Relaxed structures: Sn4GeSi9

One point defect at a time was put into Sn4GeSi9: Sn vacancy (site 1 of 4); O interstitial. The perfect cell has 42 atoms. Its lattice was held, and the atoms relaxed.

A neutral Sn vacancy (site 1 of 4) in Sn4GeSi9 (Cm), 42-atom cell, relaxed in r2SCAN:
41
Lattice="-6.0952 -3.519 0 6.0952 -3.519 0 2.0317 1.173 23.5837" pbc="T T T"
Si 2.014 -5.874 1.143
Si 4.081 -2.355 1.143
Si 0.001 -2.324 1.141
Ge 0 -4.686 1.921
Ge 4.061 -4.693 1.921
Ge 2.035 -1.174 1.922
Si 0 -4.678 4.352
Si 4.053 -4.697 4.352
Si 2.043 -1.179 4.352
Si -2.032 -3.518 5.084
Si 2.032 -3.518 5.084
Si 6.096 -3.518 5.057
Si -2.032 -3.518 7.44
Si 2.032 -3.52 7.44
Si 0.001 0.001 7.421
Sn -4.067 -2.348 8.422
Sn 0 -2.342 8.418
Sn 4.066 -2.348 8.418
Si -4.065 -2.347 11.042
Si 0 -2.345 11.036
Si 4.065 -2.347 11.036
Si -0.003 -4.69 11.76
Si -2.03 -1.172 11.76
Si 2.032 -1.177 11.76
Si -0.003 -4.691 14.136
Si -2.03 -1.173 14.136
Si 2.032 -1.177 14.136
Si -2.04 -3.516 14.859
Si 2.031 -3.529 14.859
Si 0.007 0.003 14.857
Sn 2.031 -3.661 17.491
Sn -2.154 -3.451 17.491
Sn 0.121 0.069 17.489
Si -0.001 -2.347 18.36
Si 4.063 -2.348 18.359
Si -4.064 -2.348 18.838
Sn 0.001 -2.344 20.952
Sn 4.064 -2.347 20.952
Sn 0.459 -4.956 22.112
Sn -2.492 -1.44 22.113
Sn 2.034 -0.639 22.11

A neutral Sn vacancy (site 1 of 4) in Sn4GeSi9 (Cm), 42-atom cell, relaxed in PBEsol (doubtful: it relaxed to a cell whose proportions differ from the given one's by over 8%):
41
Lattice="-6.0751 -3.5075 0 6.0751 -3.5075 0 2.0252 1.1691 23.521" pbc="T T T"
Si 2.01 -5.853 1.114
Si 0.001 -2.319 1.112
Si 4.066 -2.346 1.112
Ge 0 -4.673 1.895
Ge 4.049 -4.676 1.895
Ge 2.028 -1.169 1.895
Si 0 -4.662 4.327
Si 4.04 -4.682 4.327
Si 2.037 -1.175 4.327
Si 6.076 -3.506 5.027
Si -2.025 -3.506 5.056
Si 2.026 -3.507 5.056
Si -2.026 -3.506 7.412
Si 2.025 -3.509 7.412
Si 0.001 0.001 7.391
Sn -4.054 -2.34 8.41
Sn 0 -2.334 8.401
Sn 4.054 -2.34 8.401
Si -4.052 -2.34 11.027
Si 0 -2.337 11.014
Si 4.051 -2.34 11.014
Si -0.005 -4.674 11.737
Si -2.021 -1.168 11.737
Si 2.025 -1.176 11.737
Si -0.005 -4.675 14.112
Si -2.022 -1.168 14.112
Si 2.025 -1.176 14.112
Si -2.038 -3.502 14.832
Si 2.024 -3.523 14.833
Si 0.012 0.006 14.83
Sn 2.024 -3.681 17.461
Sn -2.174 -3.424 17.461
Sn 0.148 0.084 17.459
Si -0.001 -2.339 18.314
Si 4.05 -2.34 18.315
Si -4.052 -2.341 18.904
Sn -0.001 -2.336 20.902
Sn 4.052 -2.339 20.902
Sn 0.475 -4.947 22.024
Sn 3.576 -4.949 22.026
Sn 2.027 -0.622 22.024

A neutral O interstitial in Sn4GeSi9 (Cm), 42-atom cell, relaxed in r2SCAN:
43
Lattice="-6.0952 -3.519 0 6.0952 -3.519 0 2.0317 1.173 23.5837" pbc="T T T"
Si -4.079 -2.539 1.406
Si 0.016 -2.54 1.407
Si 4.063 -2.514 1.356
Ge -0.009 -4.874 2.122
Ge 2.041 -1.353 2.122
Ge -2.032 -1.342 2.091
Si 0.003 -4.791 4.506
Si -2.032 -1.274 4.486
Si 2.028 -1.27 4.506
Si -2.031 -3.604 5.176
Si 2.033 -3.608 5.178
Si -0.002 -0.089 5.182
Si 2.033 -3.551 7.498
Si -2.03 -3.548 7.496
Si -0.002 -0.033 7.504
Sn -4.062 -2.369 8.427
Sn 0.001 -2.371 8.433
Sn 4.061 -2.366 8.428
Si 2.035 -5.788 10.995
Si 0 -2.274 11.003
Si 4.06 -2.268 10.995
Si 0 -4.618 11.669
Si 4.067 -4.601 11.673
Si 2.028 -1.082 11.674
Si 0 -4.577 14.002
Si 4.069 -4.556 14.009
Si 2.027 -1.037 14.01
Si -2.023 -3.377 14.649
Si 2.024 -3.377 14.649
Si 6.095 -3.386 14.734
Sn -1.969 -3.297 17.21
Sn 1.969 -3.297 17.21
Sn 6.095 -3.294 17.344
Si 2.098 -5.642 18.155
Si 3.998 -2.123 18.155
Si 0 -2.113 18.293
Sn 1.973 -4.919 20.604
Sn 4.123 -1.402 20.605
Sn -0.001 -2.815 20.793
Sn 6.097 -2.857 21.995
Sn -1.942 -1.4 22.389
Sn 1.943 -1.402 22.389
O 6.093 -1.282 23.323

A neutral O interstitial in Sn4GeSi9 (Cm), 42-atom cell, relaxed in PBEsol:
43
Lattice="-6.0751 -3.5075 0 6.0751 -3.5075 0 2.0252 1.1691 23.521" pbc="T T T"
Si 4.061 -2.443 1.349
Si -4.03 -2.52 1.418
Si 0.065 -2.482 1.37
Ge -1.986 -1.297 2.039
Ge 0.021 -4.818 2.074
Ge 2.056 -1.321 2.17
Si -2.005 -1.247 4.449
Si 0.024 -4.749 4.471
Si 2.04 -1.249 4.537
Si -2.002 -3.569 5.148
Si 2.046 -3.586 5.159
Si 0.01 -0.065 5.154
Si -2.008 -3.521 7.467
Si 2.036 -3.538 7.477
Si 0.003 -0.018 7.475
Sn -4.04 -2.361 8.409
Sn 0.013 -2.351 8.41
Sn 4.053 -2.346 8.402
Si 2.025 -5.778 10.972
Si -0.002 -2.269 10.977
Si 4.044 -2.264 10.963
Si -0.005 -4.607 11.63
Si 4.047 -4.59 11.632
Si 2.021 -1.09 11.641
Si -0.008 -4.574 13.962
Si 4.046 -4.552 13.965
Si 2.018 -1.053 13.974
Si -2.026 -3.374 14.601
Si 2.007 -3.387 14.617
Si 6.071 -3.394 14.662
Sn -1.991 -3.313 17.163
Sn 1.897 -3.345 17.181
Sn 6.066 -3.331 17.249
Si 3.962 -2.176 18.036
Si 2.049 -5.681 18.149
Si -0.043 -2.128 18.271
Sn 4.288 -1.366 20.425
Sn 1.803 -5.043 20.622
Sn 0.156 -2.677 20.805
Sn 5.815 -2.965 22.145
Sn 2.169 -1.014 22.291
Sn -2.092 -1.789 22.369
O 6.006 -1.186 23.24
